Relaxed structures: SiSn

In SiSn, every Sn atom was replaced by Ge or Pb. Each began in the structure of SiSn, and the atoms and the lattice relaxed within its symmetry.

SiSn (Iba2), relaxed in r2SCAN (our DFT code):
{"group": "Iba2", "cell": {"a": 7.328, "b": 7.335, "c": 7.349}, "sites": [["Si", "8c", 0.0895, 0.1358, 0.1481], ["Sn", "8c", 0.1128, 0.3406, 0.8519]]}

SiSn (Iba2), relaxed in PBEsol (our DFT code):
{"group": "Iba2", "cell": {"a": 7.268, "b": 7.282, "c": 7.295}, "sites": [["Si", "8c", 0.0893, 0.1354, 0.1465], ["Sn", "8c", 0.1159, 0.3428, 0.8535]]}

SiSn (Iba2), relaxed in HSE06 (our DFT code):
{"group": "Iba2", "cell": {"a": 7.306, "b": 7.306, "c": 7.315}, "sites": [["Si", "8c", 0.0894, 0.1363, 0.148], ["Sn", "8c", 0.1135, 0.3412, 0.852]]}

SiSn (Iba2), relaxed in HSE12s (our DFT code):
{"group": "Iba2", "cell": {"a": 7.303, "b": 7.303, "c": 7.313}, "sites": [["Si", "8c", 0.0894, 0.3637, 0.6481], ["Sn", "8c", 0.1133, 0.1589, 0.3519]]}

SiSn (Iba2), relaxed in LDA (CP2K):
{"group": "Iba2", "cell": {"a": 7.196, "b": 7.202, "c": 7.216}, "sites": [["Si", "8c", 0.09, 0.1366, 0.1473], ["Sn", "8c", 0.1138, 0.3427, 0.8527]]}

SiGe (Iba2), relaxed in r2SCAN (our DFT code):
{"group": "Iba2", "cell": {"a": 6.789, "b": 6.796, "c": 6.793}, "sites": [["Ge", "8c", 0.1515, 0.3949, 0.1494], ["Si", "8c", 0.1475, 0.0964, 0.3506]]}

SiGe (Iba2), relaxed in PBEsol (our DFT code):
{"group": "Iba2", "cell": {"a": 6.754, "b": 6.756, "c": 6.753}, "sites": [["Ge", "8c", 0.1497, 0.1071, 0.6478], ["Si", "8c", 0.1461, 0.4027, 0.8522]]}

SiGe (Iba2), relaxed in HSE06 (our DFT code):
{"group": "Iba2", "cell": {"a": 6.776, "b": 6.783, "c": 6.78}, "sites": [["Ge", "8c", 0.1512, 0.1055, 0.6491], ["Si", "8c", 0.1472, 0.4036, 0.8509]]}

SiGe (Iba2), relaxed in HSE12s (our DFT code):
{"group": "Iba2", "cell": {"a": 6.772, "b": 6.779, "c": 6.776}, "sites": [["Ge", "8c", 0.1513, 0.1053, 0.6492], ["Si", "8c", 0.1472, 0.4036, 0.8508]]}

SiGe (Iba2), relaxed in LDA (CP2K):
{"group": "Iba2", "cell": {"a": 6.697, "b": 6.698, "c": 6.697}, "sites": [["Ge", "8c", 0.1499, 0.3937, 0.1483], ["Si", "8c", 0.1467, 0.0971, 0.3517]]}

SiPb (Iba2), relaxed in r2SCAN (our DFT code):
{"group": "Iba2", "cell": {"a": 7.533, "b": 7.575, "c": 7.655}, "sites": [["Pb", "8c", 0.1202, 0.1615, 0.3547], ["Si", "8c", 0.0826, 0.3698, 0.6453]]}

SiPb (Iba2), relaxed in PBEsol (our DFT code):
{"group": "Iba2", "cell": {"a": 7.47, "b": 7.513, "c": 7.576}, "sites": [["Pb", "8c", 0.1273, 0.1563, 0.3564], ["Si", "8c", 0.079, 0.3672, 0.6436]]}

SiPb (Iba2), relaxed in HSE06 (our DFT code):
{"group": "Iba2", "cell": {"a": 7.501, "b": 7.544, "c": 7.594}, "sites": [["Pb", "8c", 0.1212, 0.3401, 0.8543], ["Si", "8c", 0.0814, 0.1322, 0.1457]]}

SiPb (Iba2), relaxed in HSE12s (our DFT code):
{"group": "Iba2", "cell": {"a": 7.498, "b": 7.536, "c": 7.586}, "sites": [["Pb", "8c", 0.1207, 0.1602, 0.3541], ["Si", "8c", 0.0817, 0.3677, 0.6459]]}

SiPb (Iba2), relaxed in LDA (CP2K):
{"group": "Iba2", "cell": {"a": 7.35, "b": 7.371, "c": 7.406}, "sites": [["Pb", "8c", 0.1207, 0.1567, 0.3544], ["Si", "8c", 0.0832, 0.3659, 0.6456]]}

SiPb (Ibam), held on the lattice of SiSn, relaxed in r2SCAN (our DFT code):
{"group": "Ibam", "cell": {"a": 7.329, "b": 7.335, "c": 7.348}, "sites": [["Pb", "8j", 0.1843, 0.1178, 0], ["Si", "8g", 0, 0.3437, 0.25]]}

SiPb (Ibam), held on the lattice of SiSn, relaxed in PBEsol (our DFT code):
{"group": "Ibam", "cell": {"a": 7.268, "b": 7.283, "c": 7.295}, "sites": [["Pb", "8j", 0.197, 0.3993, 0], ["Si", "8g", 0, 0.1613, 0.25]]}

SiPb (Ibam), held on the lattice of SiSn, relaxed in HSE06 (our DFT code):
{"group": "Ibam", "cell": {"a": 7.302, "b": 7.304, "c": 7.317}, "sites": [["Pb", "8j", 0.1089, 0.1915, 0.5], ["Si", "8f", 0.1583, 0.5, 0.25]]}

SiPb (Ibam), held on the lattice of SiSn, relaxed in HSE12s (our DFT code):
{"group": "Ibam", "cell": {"a": 7.298, "b": 7.3, "c": 7.315}, "sites": [["Pb", "8j", 0.1123, 0.1886, 0.5], ["Si", "8f", 0.1579, 0.5, 0.25]]}

SiPb (Ibam), held on the lattice of SiSn, relaxed in LDA (CP2K):
{"group": "Ibam", "cell": {"a": 7.196, "b": 7.202, "c": 7.216}, "sites": [["Pb", "8j", 0.1833, 0.1143, 0], ["Si", "8g", 0, 0.34, 0.25]]}
